Relaxed structures: Sr3GeO5

In Sr3GeO5, every Sr atom was replaced by Ca or Pb. Each began in the structure of Sr3GeO5, and the atoms and the lattice relaxed within its symmetry.

Sr3GeO5 (P-43m), relaxed in HSE06 (VASP):
{"group": "P-43m", "cell": {"a": 5.309}, "sites": [["Ge", "1a", 0, 0, 0], ["O", "1b", 0.5, 0.5, 0.5], ["O", "4e", 0.1903, 0.1903, 0.1903], ["Sr", "3c", 0, 0.5, 0.5]]}

Sr3GeO5 (P-43m), relaxed in PBEsol (VASP):
{"group": "P-43m", "cell": {"a": 5.284}, "sites": [["Ge", "1a", 0, 0, 0], ["O", "1b", 0.5, 0.5, 0.5], ["O", "4e", 0.1926, 0.1926, 0.1926], ["Sr", "3c", 0, 0.5, 0.5]]}

Sr3GeO5 (P-43m), relaxed in r2SCAN (VASP):
{"group": "P-43m", "cell": {"a": 5.313}, "sites": [["Ge", "1a", 0, 0, 0], ["O", "1b", 0.5, 0.5, 0.5], ["O", "4e", 0.1911, 0.1911, 0.1911], ["Sr", "3c", 0, 0.5, 0.5]]}

Sr3GeO5 (P-43m), relaxed in rSCAN (GPAW):
{"group": "P-43m", "cell": {"a": 5.31}, "sites": [["Ge", "1a", 0, 0, 0], ["O", "1b", 0.5, 0.5, 0.5], ["O", "4e", 0.1916, 0.1916, 0.1916], ["Sr", "3c", 0, 0.5, 0.5]]}

Sr3GeO5 (P-43m), relaxed in AM05 (SIESTA):
{"group": "P-43m", "cell": {"a": 5.305}, "sites": [["Ge", "1a", 0, 0, 0], ["O", "1b", 0.5, 0.5, 0.5], ["O", "4e", 0.1936, 0.1936, 0.1936], ["Sr", "3c", 0, 0.5, 0.5]]}

Ca3GeO5 (P-43m), relaxed in PBEsol (VASP):
{"group": "P-43m", "cell": {"a": 5.039}, "sites": [["Ca", "3c", 0, 0.5, 0.5], ["Ge", "1a", 0, 0, 0], ["O", "1b", 0.5, 0.5, 0.5], ["O", "4e", 0.2009, 0.2009, 0.2009]]}

Ca3GeO5 (P-43m), relaxed in r2SCAN (VASP):
{"group": "P-43m", "cell": {"a": 5.066}, "sites": [["Ca", "3c", 0, 0.5, 0.5], ["Ge", "1a", 0, 0, 0], ["O", "1b", 0.5, 0.5, 0.5], ["O", "4e", 0.1992, 0.1992, 0.1992]]}

Ca3GeO5 (P-43m), relaxed in rSCAN (GPAW):
{"group": "P-43m", "cell": {"a": 5.062}, "sites": [["Ca", "3c", 0, 0.5, 0.5], ["Ge", "1a", 0, 0, 0], ["O", "1b", 0.5, 0.5, 0.5], ["O", "4e", 0.2, 0.2, 0.2]]}

Ca3GeO5 (P-43m), relaxed in AM05 (SIESTA):
{"group": "P-43m", "cell": {"a": 5.057}, "sites": [["Ca", "3c", 0, 0.5, 0.5], ["Ge", "1a", 0, 0, 0], ["O", "1b", 0.5, 0.5, 0.5], ["O", "4e", 0.2019, 0.2019, 0.2019]]}

Pb3GeO5 (P-43m), unstable to distortion according to a learned potential, relaxed in PBEsol (VASP):
{"group": "P-43m", "cell": {"a": 5.331}, "sites": [["Ge", "1a", 0, 0, 0], ["O", "1b", 0.5, 0.5, 0.5], ["O", "4e", 0.1912, 0.1912, 0.1912], ["Pb", "3c", 0, 0.5, 0.5]]}

Pb3GeO5 (P-43m), unstable to distortion according to a learned potential, relaxed in r2SCAN (VASP):
{"group": "P-43m", "cell": {"a": 5.355}, "sites": [["Ge", "1a", 0, 0, 0], ["O", "1b", 0.5, 0.5, 0.5], ["O", "4e", 0.1898, 0.1898, 0.1898], ["Pb", "3c", 0, 0.5, 0.5]]}

Pb3GeO5 (P-43m), unstable to distortion according to a learned potential, relaxed in rSCAN (GPAW):
{"group": "P-43m", "cell": {"a": 5.349}, "sites": [["Ge", "1a", 0, 0, 0], ["O", "1b", 0.5, 0.5, 0.5], ["O", "4e", 0.1905, 0.1905, 0.1905], ["Pb", "3c", 0, 0.5, 0.5]]}

Pb3GeO5 (P-43m), unstable to distortion according to a learned potential, relaxed in AM05 (SIESTA):
{"group": "P-43m", "cell": {"a": 5.371}, "sites": [["Ge", "1a", 0, 0, 0], ["O", "1b", 0.5, 0.5, 0.5], ["O", "4e", 0.1917, 0.1917, 0.1917], ["Pb", "3c", 0, 0.5, 0.5]]}

Ca3GeO5 (P-43m), held on the lattice of Sr3GeO5, relaxed in HSE06 (VASP):
{"group": "P-43m", "cell": {"a": 5.309}, "sites": [["Ca", "3c", 0, 0.5, 0.5], ["Ge", "1a", 0, 0, 0], ["O", "1b", 0.5, 0.5, 0.5], ["O", "4e", 0.1928, 0.1928, 0.1928]]}

Ca3GeO5 (P-43m), held on the lattice of Sr3GeO5, relaxed in PBEsol (VASP):
{"group": "P-43m", "cell": {"a": 5.284}, "sites": [["Ca", "3c", 0, 0.5, 0.5], ["Ge", "1a", 0, 0, 0], ["O", "1b", 0.5, 0.5, 0.5], ["O", "4e", 0.1956, 0.1956, 0.1956]]}

Ca3GeO5 (P-43m), held on the lattice of Sr3GeO5, relaxed in r2SCAN (VASP):
{"group": "P-43m", "cell": {"a": 5.313}, "sites": [["Ca", "3c", 0, 0.5, 0.5], ["Ge", "1a", 0, 0, 0], ["O", "1b", 0.5, 0.5, 0.5], ["O", "4e", 0.1938, 0.1938, 0.1938]]}

Ca3GeO5 (P-43m), held on the lattice of Sr3GeO5, relaxed in rSCAN (GPAW):
{"group": "P-43m", "cell": {"a": 5.31}, "sites": [["Ca", "3c", 0, 0.5, 0.5], ["Ge", "1a", 0, 0, 0], ["O", "1b", 0.5, 0.5, 0.5], ["O", "4e", 0.1943, 0.1943, 0.1943]]}

Ca3GeO5 (P-43m), held on the lattice of Sr3GeO5, relaxed in AM05 (SIESTA):
{"group": "P-43m", "cell": {"a": 5.305}, "sites": [["Ca", "3c", 0, 0.5, 0.5], ["Ge", "1a", 0, 0, 0], ["O", "1b", 0.5, 0.5, 0.5], ["O", "4e", 0.1967, 0.1967, 0.1967]]}
